Relaxed structures: HfZr2O6

In HfZr2O6, every Hf atom was replaced by Ti or Nb. Each began in the structure of HfZr2O6, and the atoms and the lattice relaxed within its symmetry.

TiZr2O6 (P-3m1), held on the lattice of HfZr2O6, relaxed in PBE (VASP):
{"group": "P-3m1", "cell": {"a": 3.608, "c": 8.839}, "sites": [["O", "2c", 0, 0, 0.2347], ["O", "2d", "1/3", "2/3", 0.4106], ["O", "2d", "1/3", "2/3", 0.927], ["Ti", "1a", 0, 0, 0], ["Zr", "2d", "1/3", "2/3", 0.6774]]}
